Relaxed structures: CdIn2

The outermost plane of In on both faces of a (001) film of CdIn2 was replaced by Al, Ga or Sn. The film has 3 atoms in its cell. They relaxed, at the in-plane lattice that an earlier step gave it.

A (001) film of CdIn2, about 8 Å thick ({111} on the underlying cubic axes), relaxed in PBEsol (VASP):
3
Lattice="3.2973 0.0007 0 -1.5773 2.8955 0 0 0 17.9723" pbc="T T F"
In 0.075 1.914 6.414
Cd 3.242 0.034 8.986
In 1.534 1.048 11.558

A (001) film of CdIn2, about 8 Å thick ({111} on the underlying cubic axes), with Al for the outermost In, relaxed in PBEsol (VASP):
3
Lattice="3.2973 0.0007 0 -1.5773 2.8955 0 0 0 18.1435" pbc="T T F"
Al 0.024 1.945 6.787
Cd 3.242 0.034 9.072
Al 1.586 1.017 11.356

A (001) film of CdIn2, about 8 Å thick ({111} on the underlying cubic axes), with Ga for the outermost In, relaxed in PBEsol (VASP):
3
Lattice="3.2973 0.0007 0 -1.5773 2.8955 0 0 0 18.1435" pbc="T T F"
Ga 0.075 1.914 6.759
Cd 3.242 0.034 9.072
Ga 1.534 1.048 11.384

A (001) film of CdIn2, about 8 Å thick ({111} on the underlying cubic axes), with Sn for the outermost In, relaxed in PBEsol (VASP):
3
Lattice="3.2973 0.0007 0 -1.5773 2.8955 0 0 0 18.1435" pbc="T T F"
Sn -0.042 1.983 6.615
Cd 3.242 0.034 9.072
Sn 1.651 0.979 11.528
